Relaxed structures: Se

One point defect at a time was put into pure Se: Se vacancy; O interstitial; Li interstitial. The perfect cell has 27 atoms. Its lattice was held, and the atoms relaxed.

A neutral Se vacancy in Se (P3121), 27-atom cell, relaxed in PBE (VASP):
{"group": "C2", "cell": {"a": 12.775, "b": 13.563, "c": 9.316, "beta": 95.01}, "sites": [["Se", "2b", 0, 0.3008, 0.5], ["Se", "2b", 0, 0.6259, 0.5], ["Se", "4c", 0.057, 0.8485, 0.6428], ["Se", "4c", 0.0694, 0.1895, 0.6846], ["Se", "4c", 0.0721, 0.5154, 0.6871], ["Se", "4c", 0.0908, 0.015, 0.9747], ["Se", "4c", 0.0916, 0.6839, 0.9795], ["Se", "4c", 0.094, 0.3603, 0.9894], ["Se", "4c", 0.1679, 0.7931, 0.1624], ["Se", "4c", 0.17, 0.1232, 0.1564], ["Se", "4c", 0.175, 0.4708, 0.1698], ["Se", "4c", 0.2388, 0.8536, 0.6476], ["Se", "4c", 0.2437, 0.0165, 0.3433], ["Se", "4c", 0.247, 0.6854, 0.3461]]}

A neutral O interstitial in Se (P3121), 27-atom cell, relaxed in PBE (VASP):
28
Lattice="0 7.8308 5.0465 -6.7817 3.9154 -5.0465 -6.7817 -3.9154 5.0465" pbc="T T T"
O -6.083 5.125 -2.523
Se -7.571 5.02 -1.418
Se -2.725 3.111 0
Se -7.226 3.165 -0.032
Se -4.915 7.032 -0.015
Se -7.209 10.986 0.032
Se -12.212 -0.132 1.418
Se -8.157 7.809 1.623
Se -7.88 -0.049 1.672
Se -3.538 0.034 1.703
Se -10.273 4.033 1.663
Se -5.714 3.97 1.677
Se -1.345 4.021 1.743
Se -3.449 7.844 1.693
Se -9.408 0.846 3.304
Se -7.219 4.803 3.348
Se -4.983 8.7 3.343
Se -5.046 0.935 3.354
Se -11.716 4.866 3.384
Se -2.884 4.897 3.374
Se -9.504 8.586 3.424
Se -7.252 3.101 5.047
Se -2.987 3.147 5.036
Se -5.004 6.994 5.047
Se -5.016 -0.74 5.062
Se -9.344 6.818 5.057
Se -5.794 3.98 6.745
Se -7.268 4.867 8.416

A neutral Li interstitial in Se (P3121), 27-atom cell, relaxed in PBE (VASP):
28
Lattice="0 7.8308 5.0465 -6.7817 3.9154 -5.0465 -6.7817 -3.9154 5.0465" pbc="T T T"
Se -5.948 3.905 -3.365
Se -7.435 4.62 -1.6
Se -2.913 3.055 -0.053
Se -11.463 3.02 -0.037
Se -7.255 2.917 0.144
Se -9.542 6.927 0.074
Se -4.876 6.864 0.129
Se -1.504 4.132 1.614
Se -8.063 0.013 1.693
Se -3.512 0.09 1.681
Se -10.002 3.86 1.693
Se -7.964 7.791 1.67
Se -5.753 3.859 1.753
Se -3.425 7.848 1.765
Li -12.973 2.71 2.075
Se -9.617 0.872 3.327
Se -9.413 8.708 3.349
Se -4.972 0.899 3.401
Se -11.662 4.562 3.375
Se -7.232 4.818 3.406
Se -4.976 8.725 3.385
Se -2.912 4.752 3.492
Se -9.515 7 5.034
Se -0.652 7.024 4.996
Se -7.259 3.131 5.124
Se -5.039 7.032 5.089
Se -5.805 4.025 6.802
Se -7.34 4.888 8.438
